Relaxed structures from a DFT study of N on O's site in HfZrO4 (Cmmm)

They can include metastable forms and reference structures, such as a clean host or a free molecule. Learned potentials proposed many of the starting structures, and made any amorphous part.

A periodic cell (Hf12NO47Zr12, charge -1), relaxed in r2SCAN:
72
Lattice="6.855 -6.8707 0 -6.855 -6.8707 0 0 0 -9.7154" pbc="T T T"
O -0.041 -12.409 -8.085
Zr -0.01 -10.309 -8.098
O -3.394 -9 -8.077
O 3.425 -8.987 -8.105
O 0.006 -8.197 -8.098
Zr -3.476 -6.872 -8.143
Zr 3.439 -6.872 -8.108
O 0.006 -5.544 -8.098
O 3.425 -4.756 -8.106
O -3.394 -4.743 -8.078
Zr -0.01 -3.425 -8.097
O -0.04 -1.33 -8.084
O -1.34 -10.306 -6.468
O 1.349 -10.311 -6.487
Hf -6.854 -6.868 -6.478
O -4.785 -6.871 -6.467
Hf -0.014 -6.868 -6.482
O 2.081 -6.87 -6.485
O 4.768 -6.871 -6.472
Hf -3.423 -3.433 -6.48
O -1.34 -3.436 -6.468
O 1.349 -3.431 -6.487
Hf 3.432 -3.441 -6.479
O -2.06 -6.871 -6.444
O -0.008 -12.414 -4.861
Zr 0.015 -10.304 -4.86
O -3.437 -8.994 -4.86
O 3.428 -8.98 -4.86
O 0.028 -8.198 -4.86
Zr -3.406 -6.872 -4.858
Zr 3.409 -6.872 -4.86
O 0.028 -5.542 -4.86
O 3.428 -4.763 -4.86
O -3.436 -4.749 -4.86
Zr 0.015 -3.436 -4.859
O -0.008 -1.326 -4.86
O -1.34 -10.305 -3.251
O -4.786 -6.871 -3.253
O -2.059 -6.871 -3.276
O -1.34 -3.436 -3.252
O 1.349 -10.31 -3.233
Hf -6.853 -6.871 -3.24
Hf -0.012 -6.871 -3.239
O 2.081 -6.871 -3.235
O 4.769 -6.87 -3.249
Hf -3.422 -3.432 -3.238
O 1.35 -3.431 -3.233
Hf 3.433 -3.44 -3.238
O -0.041 -12.41 -1.635
Zr -0.009 -10.309 -1.623
O -3.394 -9 -1.642
O 3.425 -8.987 -1.615
O 0.006 -8.197 -1.622
Zr -3.474 -6.872 -1.574
Zr 3.442 -6.872 -1.613
O 0.007 -5.543 -1.622
O 3.426 -4.756 -1.614
O -3.394 -4.743 -1.642
Zr -0.008 -3.429 -1.622
O -0.041 -1.33 -1.635
Hf -3.433 -10.282 -0.002
O -1.348 -10.296 -0.002
O 1.343 -10.325 -0.002
Hf -6.803 -6.866 -0.003
N -4.767 -6.872 -0.002
O -2.055 -6.871 -0.003
Hf -0.002 -6.867 -0.002
O 2.081 -6.871 -0.003
O 4.756 -6.873 -0.002
Hf -3.434 -3.462 -0.002
O -1.348 -3.444 -0.003
O 1.343 -3.416 -0.002

A periodic cell (Hf12NO47Zr12, charge +1), relaxed in r2SCAN:
72
Lattice="6.855 -6.8707 0 -6.855 -6.8707 0 0 0 -9.7154" pbc="T T T"
O -1.398 -10.267 -9.691
O 1.327 -10.261 -9.704
Hf 0.056 -6.87 -9.708
O 4.795 -6.874 -9.706
O -2 -6.773 -9.713
O 2.132 -6.822 -9.697
O -1.381 -3.421 -9.706
Hf 0.023 -0.085 -9.684
N -4.656 -7.334 -9.546
O -3.999 -8.487 -8.827
O 0.04 -12.434 -8.11
Zr -0.017 -10.32 -8.095
O 3.425 -8.915 -8.07
O 0.03 -8.199 -8.094
Zr 3.481 -6.816 -8.08
O -0.014 -5.563 -8.058
O -3.475 -4.661 -8.114
O 3.43 -4.616 -8.094
Zr -0.013 -3.456 -8.101
Zr -3.27 -6.65 -8.05
O -0.056 -1.354 -8.044
O -1.403 -10.259 -6.49
O 1.327 -10.298 -6.471
Hf 3.404 -10.252 -6.455
Hf -6.789 -6.873 -6.465
O -4.711 -6.853 -6.482
Hf 0.063 -6.898 -6.458
O 2.135 -6.831 -6.463
O 4.808 -6.811 -6.459
O -1.372 -3.454 -6.474
O 1.355 -3.421 -6.482
O -2.033 -6.963 -6.429
Hf 3.395 -3.594 -6.308
O 0.03 -12.42 -4.851
O -3.449 -9.011 -4.87
O 0.023 -5.556 -4.859
O -3.44 -4.77 -4.878
Zr -0.027 -3.443 -4.856
Zr -0.013 -10.314 -4.848
O 3.423 -8.999 -4.822
O 0.053 -8.214 -4.843
Zr -3.425 -6.89 -4.835
Zr 3.48 -6.94 -4.831
O 3.422 -4.801 -4.813
O 0.019 -1.322 -4.84
O -1.383 -3.489 -3.254
Hf -3.452 -10.272 -3.214
O -1.358 -10.343 -3.229
O 1.325 -10.328 -3.227
Hf -6.813 -6.87 -3.215
O -4.733 -6.869 -3.208
O -2.049 -6.892 -3.236
Hf 0.038 -6.878 -3.237
O 2.119 -6.87 -3.234
O 4.81 -6.828 -3.219
Hf -3.46 -3.506 -3.226
O 1.326 -3.436 -3.237
O -3.384 -8.98 -1.683
O 3.425 -8.97 -1.657
Zr -0.022 -10.313 -1.603
O 0.032 -8.204 -1.607
Zr -3.349 -6.864 -1.594
Zr 3.451 -6.869 -1.621
O 0.014 -5.567 -1.633
O -3.487 -4.761 -1.557
O 3.403 -4.738 -1.628
Zr -0.047 -3.461 -1.629
O -0.043 -1.348 -1.637
O 0.125 -12.45 -1.538
Hf 3.365 -3.44 -0.073
Hf 3.402 -10.193 -0.008
O 1.287 -3.549 -0.033

A periodic cell (Hf12NO47Zr12, charge +1, atomic moments summing to 1.4 μB), relaxed in r2SCAN:
72
Lattice="6.855 -6.8707 0 -6.855 -6.8707 0 0 0 -9.7154" pbc="T T T"
O -0.006 -12.423 -8.118
Zr -0.004 -10.297 -8.099
O -3.443 -8.956 -8.117
O 3.413 -8.987 -8.093
O 0.001 -8.187 -8.09
Zr 3.378 -6.871 -8.076
O 0.001 -5.554 -8.09
O -3.443 -4.786 -8.117
O 3.413 -4.755 -8.093
Zr -0.004 -3.443 -8.099
O -0.006 -1.318 -8.118
Zr -3.249 -6.871 -8.02
O -1.356 -10.302 -6.484
O 1.339 -10.316 -6.48
Hf 3.416 -10.309 -6.476
Hf -6.832 -6.871 -6.49
O -4.744 -6.871 -6.52
Hf 0.05 -6.87 -6.46
O 4.791 -6.871 -6.502
O -1.356 -3.439 -6.484
O 1.338 -3.425 -6.48
Hf 3.415 -3.432 -6.476
O -2.045 -6.871 -6.425
O 2.099 -6.871 -6.445
O 0.021 -12.431 -4.858
Zr -0.012 -10.31 -4.859
O -3.44 -8.975 -4.86
O 3.435 -8.989 -4.86
O 0.02 -8.201 -4.861
Zr -3.494 -6.871 -4.859
Zr 3.501 -6.871 -4.86
O 0.02 -5.54 -4.861
O -3.44 -4.766 -4.86
O 3.435 -4.752 -4.86
Zr -0.012 -3.43 -4.859
O 0.021 -1.31 -4.859
O -2.042 -6.871 -3.301
Hf 0.051 -6.87 -3.262
O 2.1 -6.871 -3.275
O -1.356 -10.304 -3.235
O 1.339 -10.315 -3.239
Hf 3.416 -10.309 -3.243
Hf -6.83 -6.871 -3.226
O -4.74 -6.871 -3.198
O 4.792 -6.871 -3.218
O -1.356 -3.437 -3.235
O 1.339 -3.426 -3.239
Hf 3.415 -3.432 -3.243
Zr -3.239 -6.871 -1.699
O -0.005 -12.424 -1.598
Zr -0.004 -10.297 -1.621
O -3.439 -8.955 -1.604
O 3.412 -8.987 -1.627
O -0.001 -8.186 -1.631
Zr 3.379 -6.871 -1.644
O -0.001 -5.555 -1.631
O -3.44 -4.786 -1.604
O 3.413 -4.755 -1.627
Zr -0.004 -3.444 -1.621
O -0.004 -1.317 -1.598
O -1.355 -10.307 -0.002
O 1.341 -10.296 -0.003
Hf 3.42 -10.295 -0.003
N -4.852 -6.871 -0.011
O -2.052 -6.871 0
Hf 0.024 -6.87 -0.001
O 2.066 -6.871 -0.003
O 4.665 -6.871 -0.002
Hf 6.652 -6.87 0
O -1.355 -3.434 -0.002
O 1.341 -3.445 -0.002
Hf 3.419 -3.447 -0.002

A periodic cell (Hf12NO47Zr12, charge +3), relaxed in r2SCAN:
72
Lattice="6.855 -6.8707 0 -6.855 -6.8707 0 0 0 -9.7154" pbc="T T T"
O -1.39 -10.269 -9.711
O -2.131 -6.87 -9.683
O 4.765 -6.902 -9.708
O -1.352 -3.325 -9.677
N -4.983 -7.809 -8.821
O -3.942 -8.75 -8.459
O 0.035 -12.442 -8.151
O 0.611 -1.292 -8.165
Zr -0.006 -10.293 -8.11
O 3.372 -8.927 -8.094
O 0.017 -8.187 -8.098
Zr 3.373 -6.844 -8.082
O -0.048 -5.583 -8.085
O -3.456 -4.692 -8.118
O 3.434 -4.682 -8.105
Zr 0.026 -3.572 -8.115
Zr -3.288 -6.682 -7.976
O 1.321 -10.307 -6.473
O -1.395 -10.248 -6.514
Hf 3.401 -10.239 -6.463
O 4.843 -6.893 -6.548
O 1.337 -3.477 -6.476
O -1.35 -3.33 -6.548
Hf 0.069 -13.609 -6.417
O -2.051 -6.95 -6.428
Hf 0.06 -6.904 -6.446
O 2.124 -6.832 -6.446
O -4.729 -6.736 -6.407
Hf 3.386 -3.54 -6.379
Zr -0.039 -10.253 -4.855
O -3.464 -8.988 -4.881
Zr -3.452 -6.87 -4.854
Zr 3.558 -6.915 -4.864
O -0.015 -5.527 -4.886
O 3.456 -4.77 -4.86
O -3.385 -4.746 -4.883
Zr -0.048 -3.408 -4.876
O 0.044 -1.277 -4.88
O 0.005 -12.39 -4.838
O 3.424 -8.977 -4.835
O 0.034 -8.176 -4.836
O -2.024 -6.868 -3.263
Hf 0.093 -6.803 -3.262
O 2.133 -6.847 -3.285
O 1.314 -3.429 -3.256
Hf -3.464 -10.268 -3.24
O -1.372 -10.289 -3.234
O 1.322 -10.31 -3.246
Hf -6.796 -6.888 -3.234
O -4.713 -6.857 -3.187
O 4.824 -6.864 -3.213
Hf -3.459 -3.49 -3.24
O -1.375 -3.432 -3.247
O 3.412 -8.978 -1.654
Zr -3.215 -6.882 -1.725
Zr 3.397 -6.897 -1.663
O 3.423 -4.77 -1.672
O 0.09 -12.425 -1.573
Zr -0.015 -10.262 -1.632
O -3.461 -8.963 -1.632
O -0.001 -8.168 -1.643
O -0.063 -5.553 -1.616
O -3.458 -4.791 -1.56
Zr -0.036 -3.434 -1.631
O 0.029 -1.304 -1.612
Hf 6.708 -6.827 -0.07
Hf 3.39 -3.526 -0.098
O 1.327 -10.259 -0.013
Hf 3.408 -10.221 -0.013
Hf 0.008 -6.902 -0.017
O 2.076 -6.825 -0.017
O 1.313 -3.584 -0.049

A periodic cell (Hf12NO47Zr12, charge +3, atomic moments summing to 1.5 μB), relaxed in r2SCAN:
72
Lattice="6.855 -6.8707 0 -6.855 -6.8707 0 0 0 -9.7154" pbc="T T T"
O -1.41 -10.261 -9.693
O 1.326 -10.261 -9.705
O -2.066 -6.902 -9.705
Hf 0.049 -6.879 -9.714
Hf 6.677 -6.89 -9.708
O 2.097 -6.798 -9.692
O 1.313 -3.549 -9.708
N -4.68 -7.527 -9.42
O -4.085 -8.443 -8.772
O 0.062 -12.427 -8.138
Zr -0.023 -10.295 -8.093
O 3.409 -8.915 -8.079
O 0.028 -8.181 -8.076
Zr 3.442 -6.836 -8.066
O -0.215 -5.579 -8.061
O -3.41 -4.655 -8.093
O 3.443 -4.648 -8.099
Zr -0.057 -3.443 -8.093
O -0.054 -1.329 -8.091
Zr -3.003 -6.542 -7.935
O -4.647 -6.848 -6.612
O -1.407 -10.265 -6.486
O 1.327 -10.29 -6.48
Hf -6.775 -6.862 -6.496
O 2.156 -6.793 -6.452
O 4.828 -6.819 -6.476
O -1.375 -3.406 -6.45
O 1.357 -3.446 -6.519
Hf 3.394 -10.212 -6.43
Hf 0.114 -6.886 -6.428
O -1.995 -6.933 -6.312
Hf 3.399 -3.643 -6.308
O 0.076 -12.428 -4.859
O -3.487 -9.017 -4.897
Zr -3.55 -6.898 -4.868
O 0.055 -5.535 -4.853
O -3.468 -4.777 -4.888
Zr -0.007 -3.426 -4.853
O 0.099 -1.297 -4.86
Zr -0.007 -10.303 -4.845
O 3.418 -8.993 -4.798
O 0.073 -8.201 -4.844
Zr 3.549 -6.938 -4.828
O 3.44 -4.808 -4.776
O -2.051 -6.889 -3.315
Hf 0.069 -6.86 -3.255
O 2.12 -6.87 -3.263
O -1.363 -10.303 -3.235
O 1.33 -10.332 -3.22
Hf -3.45 -10.238 -3.231
Hf -6.811 -6.865 -3.214
O -4.714 -6.882 -3.16
O 4.819 -6.88 -3.194
Hf -3.453 -3.528 -3.228
O -1.37 -3.456 -3.247
O 1.334 -3.427 -3.222
O 3.401 -8.99 -1.655
Zr -3.2 -6.876 -1.724
Zr 3.376 -6.918 -1.654
O 3.417 -4.779 -1.674
O 0.074 -12.434 -1.554
Zr -0.018 -10.299 -1.612
O -3.42 -8.984 -1.623
O 0.007 -8.182 -1.616
O -0.04 -5.565 -1.62
Zr -0.034 -3.449 -1.62
O 0.038 -1.321 -1.586
O -3.454 -4.803 -1.542
Hf 3.383 -3.583 -0.131
Hf 3.393 -10.198 -0.015
O 4.728 -6.845 -0.015
O -1.385 -3.388 -0.007

A periodic cell (Hf12NO47Zr12, atomic moments summing to 0.7 μB), relaxed in r2SCAN:
72
Lattice="6.855 -6.8707 0 -6.855 -6.8707 0 0 0 -9.7154" pbc="T T T"
N -4.782 -6.859 -9.714
O -0.026 -12.401 -8.097
Zr -0.007 -10.291 -8.096
O -3.438 -8.966 -8.106
O 3.422 -8.975 -8.092
O 0.008 -8.181 -8.092
Zr -3.369 -6.86 -8.087
Zr 3.423 -6.86 -8.088
O 0.007 -5.537 -8.092
O -3.436 -4.753 -8.106
O 3.424 -4.744 -8.091
Zr -0.007 -3.425 -8.096
O -0.024 -1.316 -8.097
Hf -3.437 -10.292 -6.474
O -1.355 -10.282 -6.476
O 1.34 -10.303 -6.479
Hf 3.417 -10.298 -6.474
Hf -6.833 -6.859 -6.481
O -4.764 -6.859 -6.478
Hf 0.016 -6.859 -6.47
O 2.093 -6.859 -6.467
O 4.783 -6.861 -6.48
O -1.355 -3.436 -6.476
O 1.34 -3.417 -6.479
O -2.052 -6.861 -6.435
O -0.001 -12.408 -4.857
Zr -0.007 -10.295 -4.857
O -3.44 -8.975 -4.857
O 3.426 -8.976 -4.857
O 0.029 -8.187 -4.857
Zr -3.434 -6.86 -4.857
Zr 3.454 -6.86 -4.858
O 0.028 -5.531 -4.857
O -3.438 -4.745 -4.857
O 3.428 -4.743 -4.857
Zr -0.008 -3.423 -4.857
O 0.001 -1.311 -4.857
O -2.052 -6.861 -3.279
Hf -3.437 -10.292 -3.24
O -1.355 -10.282 -3.238
O 1.34 -10.304 -3.235
Hf 3.417 -10.298 -3.24
Hf -6.833 -6.859 -3.235
O -4.764 -6.86 -3.236
Hf 0.016 -6.859 -3.244
O 2.093 -6.859 -3.247
O 4.783 -6.861 -3.234
O -1.355 -3.435 -3.238
O 1.34 -3.417 -3.236
O -0.025 -12.402 -1.618
Zr -0.008 -10.29 -1.618
O -3.436 -8.966 -1.608
O 3.421 -8.975 -1.622
O 0.009 -8.181 -1.622
Zr -3.369 -6.86 -1.627
Zr 3.422 -6.86 -1.626
O 0.007 -5.536 -1.622
O -3.434 -4.753 -1.609
O 3.423 -4.744 -1.623
Zr -0.008 -3.426 -1.619
O -0.023 -1.316 -1.617
O -1.355 -10.291 0.001
O 1.339 -10.291 0.001
Hf 3.42 -10.288 0.001
O -2.043 -6.86 0.001
Hf 0.022 -6.858 0.001
O 2.084 -6.858 0.001
O 4.735 -6.86 0
Hf 6.805 -6.857 0
O -1.355 -3.427 0.001
O 1.34 -3.43 0.001
Hf 3.42 -3.433 0

A periodic cell (Hf12NO47Zr12, charge +5), relaxed in r2SCAN:
72
Lattice="6.855 -6.8707 0 -6.855 -6.8707 0 0 0 -9.7154" pbc="T T T"
O -1.385 -10.322 -9.714
O -2.149 -6.991 -9.7
O -1.346 -3.254 -9.672
N -4.809 -7.944 -8.558
O 0.823 -1.394 -8.511
O 0.072 -12.491 -8.157
O -3.938 -8.833 -8.226
Zr -0.007 -10.28 -8.109
O 3.35 -8.914 -8.096
O 0.033 -8.198 -8.088
Zr 3.366 -6.848 -8.073
O -0.323 -5.647 -8.088
O 3.446 -4.71 -8.106
O -3.379 -4.641 -8.112
Zr -0.04 -3.682 -8.113
Zr -3.011 -6.53 -7.947
O -4.697 -6.746 -6.583
O -1.396 -10.297 -6.505
O 1.313 -10.333 -6.474
O 4.861 -6.861 -6.534
O 1.318 -3.493 -6.53
O -1.353 -3.299 -6.535
Hf 3.389 -10.194 -6.443
Hf 0.096 -6.919 -6.423
O 2.135 -6.789 -6.441
Hf 3.389 -3.618 -6.363
Hf 0.047 -13.471 -6.33
O -2.009 -6.955 -6.327
O -3.516 -8.997 -4.933
Zr -3.542 -6.889 -4.877
O 0.004 -5.498 -4.904
O -3.423 -4.761 -4.91
Zr -0.038 -3.391 -4.883
O 0.11 -1.23 -4.934
O 0.016 -12.358 -4.755
Zr -0.04 -10.201 -4.844
O 3.408 -8.975 -4.814
O 0.063 -8.15 -4.826
Zr 3.568 -6.914 -4.845
O 3.449 -4.779 -4.796
Hf -3.466 -10.207 -3.25
O -2.043 -6.894 -3.35
O 2.108 -6.828 -3.309
Hf 0.066 -6.747 -3.269
O 1.323 -10.31 -3.246
O -1.386 -10.208 -3.241
O -4.717 -6.88 -3.168
O 4.818 -6.931 -3.194
Hf -3.46 -3.523 -3.248
O -1.364 -3.393 -3.249
O 1.305 -3.377 -3.242
Hf 0.046 -0.078 -3.205
Zr -3.177 -6.877 -1.774
O 0.006 -12.38 -1.66
O 3.385 -8.988 -1.672
O -0.007 -8.145 -1.669
Zr 3.324 -6.93 -1.688
O 3.435 -4.793 -1.73
Zr -0.014 -10.229 -1.649
O -3.502 -8.973 -1.552
O -0.121 -5.538 -1.597
Zr -0.034 -3.416 -1.623
O -3.425 -4.806 -1.545
O 0.103 -1.26 -1.514
Hf 3.408 -3.646 -0.15
Hf 6.58 -6.672 -0.128
O 1.326 -10.274 -0.017
Hf 3.4 -10.189 -0.029
Hf 0.01 -6.941 -0.041
O 4.687 -6.856 -0.024
O 2.046 -6.796 -0.002
O 1.327 -3.646 -0.016

A periodic cell (Hf12NO47Zr12, charge +4, atomic moments summing to 0.8 μB), relaxed in r2SCAN:
72
Lattice="6.855 -6.8707 0 -6.855 -6.8707 0 0 0 -9.7154" pbc="T T T"
O -1.385 -10.295 -9.709
O -2.143 -6.932 -9.68
O -1.351 -3.303 -9.672
N -4.91 -7.962 -8.752
O -3.941 -8.816 -8.287
O 0.69 -1.348 -8.319
O 0.054 -12.468 -8.149
Zr -0.006 -10.286 -8.103
O 3.362 -8.926 -8.095
O 0.022 -8.197 -8.089
Zr 3.355 -6.849 -8.074
O -0.121 -5.616 -8.086
O -3.414 -4.679 -8.111
O 3.437 -4.703 -8.097
Zr -0.001 -3.627 -8.108
Zr -3.164 -6.617 -7.951
O 4.855 -6.896 -6.55
O -1.399 -10.261 -6.511
O 1.319 -10.319 -6.47
O -4.713 -6.748 -6.499
O 1.321 -3.492 -6.489
O -1.354 -3.32 -6.54
Hf 0.066 -13.573 -6.379
Hf 3.396 -10.21 -6.446
O -2.029 -6.931 -6.396
Hf 0.084 -6.919 -6.428
O 2.13 -6.827 -6.434
Hf 3.376 -3.545 -6.384
O -3.487 -8.981 -4.893
Zr -3.502 -6.87 -4.858
Zr 3.572 -6.904 -4.855
O -0.01 -5.52 -4.891
O -3.401 -4.75 -4.89
Zr -0.047 -3.41 -4.873
O 0.077 -1.266 -4.892
O 0.01 -12.393 -4.82
Zr -0.043 -10.239 -4.848
O 3.424 -8.972 -4.822
O 0.038 -8.174 -4.828
O 3.452 -4.768 -4.85
Hf -3.465 -10.253 -3.254
O -2.039 -6.878 -3.302
Hf 0.073 -6.785 -3.267
O 2.116 -6.836 -3.302
O -1.38 -10.267 -3.236
O 1.324 -10.317 -3.246
Hf -6.806 -6.917 -3.215
O -4.717 -6.859 -3.176
O 4.822 -6.894 -3.197
Hf -3.456 -3.499 -3.24
O -1.368 -3.411 -3.237
O 1.31 -3.416 -3.244
O 3.396 -8.982 -1.656
O -0.01 -8.163 -1.655
Zr -3.198 -6.884 -1.744
Zr 3.347 -6.91 -1.68
O 3.426 -4.778 -1.685
O 0.044 -12.407 -1.604
Zr -0.012 -10.25 -1.642
O -3.478 -8.97 -1.595
O -0.091 -5.553 -1.604
O -3.443 -4.802 -1.55
Zr -0.027 -3.43 -1.618
O 0.084 -1.28 -1.551
Hf 6.612 -6.745 -0.087
Hf 3.402 -3.579 -0.111
O 1.326 -10.272 -0.012
Hf 3.405 -10.21 -0.02
Hf 0.009 -6.927 -0.024
O 4.708 -6.871 -0.009
O 2.057 -6.825 -0.011
O 1.326 -3.606 -0.03

A periodic cell (Hf12NO47Zr12, charge -1), relaxed in r2SCAN:
72
Lattice="6.855 -6.8707 0 -6.855 -6.8707 0 0 0 -9.7154" pbc="T T T"
Hf -0.001 -13.705 -9.679
O -2.09 -6.868 -9.711
Hf -0.004 -6.888 -9.707
O 2.084 -6.873 -9.71
N 0.006 -12.414 -8.102
Zr -0.003 -10.385 -8.101
O -3.434 -8.984 -8.098
O 3.439 -8.983 -8.099
O -0.005 -8.171 -8.099
Zr -3.455 -6.87 -8.096
Zr 3.457 -6.869 -8.1
O -0.002 -5.546 -8.099
O -3.449 -4.755 -8.099
O 3.442 -4.758 -8.099
Zr -0.005 -3.436 -8.099
O -0.011 -1.353 -8.097
Hf -0.001 -13.699 -6.522
Hf -3.422 -10.303 -6.479
O -1.358 -10.274 -6.46
O 1.355 -10.263 -6.462
Hf 3.418 -10.302 -6.478
O -4.764 -6.91 -6.458
O -2.088 -6.869 -6.484
Hf 0 -6.888 -6.493
O 2.087 -6.875 -6.49
O 4.762 -6.901 -6.459
O -1.352 -3.446 -6.478
O 1.348 -3.439 -6.482
O 0.005 -12.412 -4.853
Zr -0.001 -10.306 -4.864
O -0.003 -8.188 -4.853
Zr -3.425 -6.88 -4.858
Zr 3.422 -6.879 -4.861
O 0.003 -5.548 -4.866
O -3.441 -4.764 -4.868
O 3.427 -4.763 -4.869
Zr -0.001 -3.422 -4.862
O -3.435 -8.99 -4.848
O 3.434 -8.989 -4.849
O -0.004 -1.343 -4.83
O -1.352 -10.304 -3.243
O 1.348 -10.299 -3.241
O -4.768 -6.867 -3.239
O -2.08 -6.868 -3.243
Hf -0.003 -6.851 -3.242
O 2.078 -6.872 -3.24
O 4.765 -6.863 -3.241
Hf -3.431 -3.454 -3.241
O -1.354 -3.465 -3.242
O 1.349 -3.461 -3.241
Hf 3.425 -3.452 -3.241
Hf -0.002 -0.012 -3.242
O -0.001 -1.344 -1.655
O 0.002 -12.414 -1.63
Zr -0.003 -10.309 -1.619
O -3.433 -8.991 -1.634
O 3.435 -8.99 -1.634
O -0.003 -8.187 -1.631
Zr -3.429 -6.879 -1.619
Zr 3.417 -6.879 -1.621
O 0 -5.549 -1.618
O -3.438 -4.765 -1.615
O 3.43 -4.763 -1.614
Zr -0.002 -3.421 -1.621
Hf -3.424 -10.301 -0.004
O -1.358 -10.27 -0.022
O 1.354 -10.262 -0.024
Hf 3.417 -10.3 -0.003
O -4.764 -6.918 -0.017
O 4.763 -6.905 -0.025
O -1.352 -3.443 -0.005
O 1.348 -3.441 -0.002

A periodic cell (Hf12NO47Zr12, charge +1), relaxed in r2SCAN:
72
Lattice="6.855 -6.8707 0 -6.855 -6.8707 0 0 0 -9.7154" pbc="T T T"
O -1.338 -10.332 -9.707
Hf 3.442 -10.286 -9.712
O -2.18 -6.88 -9.714
O 4.679 -6.826 -9.704
O 1.348 -3.462 -9.714
O -5.263 -6.304 -8.985
N 0.451 -12.512 -8.269
Zr 0.066 -10.34 -8.122
O -3.455 -8.938 -8.124
O 3.418 -8.948 -8.101
O 0.019 -8.214 -8.104
Zr 3.313 -6.847 -8.091
O -0.044 -5.596 -8.113
O -3.326 -4.705 -8.071
O 3.392 -4.741 -8.105
Zr -0.006 -3.492 -8.101
O -0.111 -1.398 -8.106
Zr -3.407 -6.816 -8.037
O -1.326 -10.408 -6.545
Hf -3.426 -10.284 -6.492
O 1.367 -10.268 -6.457
Hf 3.446 -10.267 -6.47
Hf 0 -6.9 -6.475
O -2.1 -6.847 -6.471
O 4.788 -6.808 -6.544
O 1.353 -3.453 -6.489
O -1.333 -3.444 -6.462
Hf 0.002 -0.092 -6.497
O -4.776 -6.938 -6.433
O 2.073 -6.867 -6.439
O 0.004 -12.461 -4.888
Zr -0.004 -10.349 -4.877
O -3.393 -8.97 -4.865
O -0.036 -8.229 -4.876
Zr -3.481 -6.849 -4.896
Zr 3.513 -6.841 -4.875
O 0 -5.584 -4.863
O -3.43 -4.744 -4.858
O 3.443 -4.739 -4.867
Zr 0.003 -3.479 -4.862
O 0.014 -1.356 -4.858
O 3.474 -8.951 -4.844
Hf -3.422 -10.29 -3.252
O 1.346 -10.323 -3.252
Hf -6.831 -6.881 -3.26
O -2.05 -6.866 -3.284
Hf 0.063 -6.924 -3.268
O 2.099 -6.872 -3.281
O 1.361 -3.477 -3.253
O -1.345 -10.328 -3.241
Hf 3.433 -10.28 -3.243
O -4.739 -6.851 -3.216
O 4.79 -6.866 -3.222
O -1.34 -3.463 -3.234
Zr -3.259 -6.841 -1.761
O 0.086 -1.369 -1.66
O -0.021 -12.48 -1.622
Zr 0.004 -10.372 -1.625
O 3.448 -8.961 -1.626
O -3.474 -8.929 -1.602
O -0.054 -8.224 -1.64
Zr 3.374 -6.849 -1.646
O -0.032 -5.602 -1.635
O -3.443 -4.77 -1.608
O 3.424 -4.739 -1.629
Zr 0.026 -3.505 -1.634
Hf 6.642 -7.018 -0.058
Hf -3.419 -10.294 -0.002
O 1.374 -10.25 -0.046
Hf -0.04 -6.929 -0.011
O 2.024 -6.868 -0.031
O -1.333 -3.424 -0.037

A periodic cell (Hf12NO47Zr12, charge +1, atomic moments summing to 1.4 μB), relaxed in r2SCAN:
72
Lattice="6.855 -6.8707 0 -6.855 -6.8707 0 0 0 -9.7154" pbc="T T T"
O -1.338 -10.301 -9.703
O 1.344 -10.298 -9.703
O -4.798 -6.855 -9.697
O 4.803 -6.853 -9.696
N 0.005 -12.338 -8.065
Zr 0.003 -10.09 -8.108
O -3.42 -8.975 -8.1
O 3.425 -8.976 -8.099
O 0.003 -8.085 -8.098
Zr -3.411 -6.862 -8.095
Zr 3.415 -6.862 -8.096
O 0.003 -5.527 -8.097
O -3.419 -4.753 -8.099
O 3.423 -4.753 -8.099
Zr 0.003 -3.458 -8.1
O 0.002 -1.345 -8.103
O -1.339 -10.306 -6.507
O 1.344 -10.31 -6.507
O -4.797 -6.868 -6.494
O -2.08 -6.851 -6.473
O 2.084 -6.85 -6.473
O 4.801 -6.87 -6.494
Hf 0.002 -6.823 -6.454
Hf -3.417 -3.432 -6.478
O -1.337 -3.432 -6.47
O 1.343 -3.433 -6.471
Hf 3.423 -3.431 -6.48
Hf 0.001 -0.183 -6.398
O -0.001 -12.456 -4.893
Zr 0.002 -10.338 -4.878
O -3.423 -8.975 -4.865
O 3.426 -8.974 -4.866
O 0.003 -8.214 -4.884
Zr -3.429 -6.861 -4.857
Zr 3.432 -6.861 -4.856
O -3.434 -4.754 -4.861
O 3.439 -4.753 -4.862
O 0.003 -5.566 -4.825
Zr 0.003 -3.491 -4.841
O 0.008 -1.369 -4.798
Hf 0.003 -13.702 -3.242
Hf -3.421 -10.295 -3.241
O -1.331 -10.323 -3.246
O 1.336 -10.323 -3.246
Hf 3.426 -10.295 -3.243
O -4.777 -6.86 -3.238
O -2.083 -6.885 -3.24
Hf 0.002 -6.94 -3.243
O 2.088 -6.884 -3.238
O 4.782 -6.86 -3.24
O -1.352 -3.451 -3.239
O 1.357 -3.452 -3.238
O 0.001 -5.566 -1.656
O -0.004 -1.36 -1.661
O 0.005 -12.448 -1.592
Zr 0.003 -10.33 -1.617
O -3.424 -8.974 -1.617
O 3.431 -8.974 -1.618
O 0.001 -8.209 -1.598
Zr -3.427 -6.86 -1.623
Zr 3.434 -6.859 -1.624
O -3.436 -4.752 -1.622
O 3.441 -4.753 -1.622
Zr 0.002 -3.492 -1.639
Hf 0.003 -0.159 -0.086
O -2.08 -6.852 -0.006
O 2.086 -6.852 -0.008
Hf 0.003 -6.821 -0.025
Hf -3.418 -3.432 -0.004
O -1.339 -3.438 -0.011
O 1.343 -3.437 -0.013
Hf 3.424 -3.431 -0.003
